Cu3Zn5O8 (Amm2)

This crystal was modelled from Mg3Zn5O8 (Amm2; itself made from ZnO by substitution) by replacing Mg by Cu.

VASP relaxed the cell in LDA, with PBE PAW potentials (O, Cu, Zn), a 520 eV cutoff, Gaussian smearing of 0.1 eV. A copy was also relaxed with the machine-learned potential MACE-MPA-0.

Computing times, on virtual CPUs of a shared server
Method | k-points | One run
LDA (VASP) | 9×4×4 | 4.3 min on 2 CPUs
MACE-MPA-0 | n/a | under 1 s on 1 CPU
One run is the wall time to compute the 16-atom cell from scratch, at fixed geometry with those k-points, plus any analysis of its bands, orbitals and charges, which differs between methods.

The density of states is a broadened average over interpolated bands, and can be 20% or more from the value at the Fermi level itself.

Formation energy (eV/atom): LDA gives −1.293, MACE-MPA-0 gives −1.158
Volume per atom (Å³): LDA gives 11.16, MACE-MPA-0 gives 12.21
Bulk modulus (GPa): MACE-MPA-0 gives 123
Density of states within 0.4 eV of E_F (states/eV per atom): LDA gives 0.52

It has no band gap in LDA, and the states at the Fermi level are mainly Cu d and O p.

At 0 K, MACE-MPA-0 finds no imaginary vibration in a supercell of 64 atoms.

The crystal is orthorhombic, Amm2 (No. 38), with a = 3.176 Å, b = 12.697 Å, c = 8.854 Å. Its sites are O 2a (0, 0, 0.003), 4e (1/2, 0.1256, 0.256), 4d (0, 0.2476, 0.000), 2a (0, 0, 0.499), 4e (1/2, 0.3766, 0.247); Cu 4d (0, 0.1224, 0.377), 2b (1/2, 0, 0.614); Zn 4d (0, 0.3762, 0.372), 2b (1/2, 0, 0.129), 4e (1/2, 0.2496, 0.125).